Relaxed structures: NbPtCu4

In NbPtCu4, one Cu atom in 16 was replaced by Zn or Au. All runs used one cell of 24 atoms, in which the atoms and the lattice relaxed.

NbPtCu4 (F-43m), relaxed in HISS:
{"group": "F-43m", "cell": {"a": 6.76}, "sites": [["Cu", "16e", 0.1247, 0.1247, 0.3753], ["Nb", "4a", 0, 0, 0], ["Pt", "4d", 0.25, 0.25, 0.75]]}

NbPtCu4 (F-43m), relaxed in HSE06:
{"group": "F-43m", "cell": {"a": 6.779}, "sites": [["Cu", "16e", 0.1247, 0.1247, 0.3753], ["Nb", "4a", 0, 0, 0], ["Pt", "4d", 0.25, 0.25, 0.75]]}

Zn substituting for Cu in NbPtCu4 (F-43m), 1 in 16, relaxed in r2SCAN:
{"group": "R3m", "cell": {"a": 9.574, "c": 11.719}, "sites": [["Cu", "9b", 0.0017, 0.5008, 0.6248], ["Cu", "9b", 0.0836, 0.1672, 0.7914], ["Cu", "9b", 0.1676, 0.0838, 0.4585], ["Cu", "18c", 0.0839, 0.4168, 0.7917], ["Nb", "3a", 0, 0, 0.9996], ["Nb", "9b", 0.0069, 0.5035, 0.0007], ["Pt", "3a", 0, 0, 0.2519], ["Pt", "9b", 0.167, 0.3339, 0.5826], ["Zn", "3a", 0, 0, 0.6243]]}

Zn substituting for Cu in NbPtCu4 (F-43m), 1 in 16, relaxed in PBEsol:
{"group": "R3m", "cell": {"a": 9.53, "c": 11.665}, "sites": [["Cu", "9b", 0.0015, 0.5008, 0.6248], ["Cu", "9b", 0.0836, 0.1672, 0.7913], ["Cu", "9b", 0.1676, 0.0838, 0.4585], ["Cu", "18c", 0.0838, 0.4168, 0.7917], ["Nb", "3a", 0, 0, 0.9996], ["Nb", "9b", 0.0068, 0.5034, 0.0007], ["Pt", "3a", 0, 0, 0.2516], ["Pt", "9b", 0.1671, 0.3342, 0.5827], ["Zn", "3a", 0, 0, 0.6244]]}

Zn substituting for Cu in NbPtCu4 (F-43m), 1 in 16, relaxed in HISS:
{"group": "R3m", "cell": {"a": 9.574, "c": 11.732}, "sites": [["Cu", "9b", 0.0023, 0.5012, 0.6247], ["Cu", "9b", 0.0837, 0.1673, 0.7912], ["Cu", "9b", 0.1677, 0.0838, 0.4586], ["Cu", "18c", 0.0842, 0.4169, 0.7918], ["Nb", "3a", 0, 0, 0.9997], ["Nb", "9b", 0.0077, 0.5039, 0.0007], ["Pt", "3a", 0, 0, 0.2531], ["Pt", "9b", 0.0001, 0.5001, 0.2488], ["Zn", "3a", 0, 0, 0.624]]}

Zn substituting for Cu in NbPtCu4 (F-43m), 1 in 16, relaxed in HSE06:
{"group": "R3m", "cell": {"a": 9.604, "c": 11.764}, "sites": [["Cu", "9b", 0.0022, 0.5011, 0.6248], ["Cu", "9b", 0.0837, 0.1674, 0.7913], ["Cu", "9b", 0.1677, 0.0839, 0.4586], ["Cu", "18c", 0.0842, 0.4169, 0.7918], ["Nb", "3a", 0, 0, 0.9997], ["Nb", "9b", 0.0079, 0.5039, 0.0007], ["Pt", "3a", 0, 0, 0.253], ["Pt", "9b", 0.1668, 0.3337, 0.5822], ["Zn", "3a", 0, 0, 0.6241]]}

Au substituting for Cu in NbPtCu4 (F-43m), 1 in 16, relaxed in r2SCAN:
{"group": "R3m", "cell": {"a": 9.599, "c": 11.874}, "sites": [["Au", "3a", 0, 0, 0.625], ["Cu", "9b", 0.0845, 0.169, 0.7982], ["Cu", "9b", 0.1671, 0.3342, 0.9585], ["Cu", "9b", 0.1677, 0.0839, 0.4519], ["Cu", "18c", 0, 0.2505, 0.1254], ["Nb", "3a", 0, 0, 0.0029], ["Nb", "9b", 0.003, 0.5015, 0.999], ["Pt", "3a", 0, 0, 0.247], ["Pt", "9b", 0.1717, 0.3434, 0.5833]]}

Au substituting for Cu in NbPtCu4 (F-43m), 1 in 16, relaxed in PBEsol:
{"group": "R3m", "cell": {"a": 9.553, "c": 11.821}, "sites": [["Au", "3a", 0, 0, 0.6251], ["Cu", "9b", 0.0844, 0.1688, 0.7983], ["Cu", "9b", 0.1671, 0.3342, 0.9585], ["Cu", "9b", 0.1677, 0.0838, 0.4519], ["Cu", "18c", 0.0829, 0.4162, 0.792], ["Nb", "3a", 0, 0, 0.0029], ["Nb", "9b", 0.0025, 0.5013, 0.9991], ["Pt", "3a", 0, 0, 0.247], ["Pt", "9b", 0.1712, 0.3424, 0.5833]]}

Au substituting for Cu in NbPtCu4 (F-43m), 1 in 16, relaxed in HISS:
{"group": "R3m", "cell": {"a": 9.593, "c": 11.899}, "sites": [["Au", "3a", 0, 0, 0.6253], ["Cu", "9b", 0.0844, 0.1688, 0.7987], ["Cu", "9b", 0.1673, 0.0836, 0.4523], ["Cu", "9b", 0.1673, 0.3347, 0.9583], ["Cu", "18c", 0.0827, 0.4159, 0.7918], ["Nb", "3a", 0, 0, 0.0037], ["Nb", "9b", 0.0024, 0.5012, 0.9979], ["Pt", "3a", 0, 0, 0.2461], ["Pt", "9b", 0.1708, 0.3416, 0.5842]]}

Au substituting for Cu in NbPtCu4 (F-43m), 1 in 16, relaxed in HSE06:
{"group": "R3m", "cell": {"a": 9.622, "c": 11.928}, "sites": [["Au", "3a", 0, 0, 0.6252], ["Cu", "9b", 0.0844, 0.1688, 0.7985], ["Cu", "9b", 0.1672, 0.3345, 0.9584], ["Cu", "9b", 0.1673, 0.0837, 0.4522], ["Cu", "18c", 0.0827, 0.416, 0.7919], ["Nb", "3a", 0, 0, 0.0035], ["Nb", "9b", 0.0025, 0.5013, 0.9981], ["Pt", "3a", 0, 0, 0.2464], ["Pt", "9b", 0.1711, 0.3422, 0.584]]}
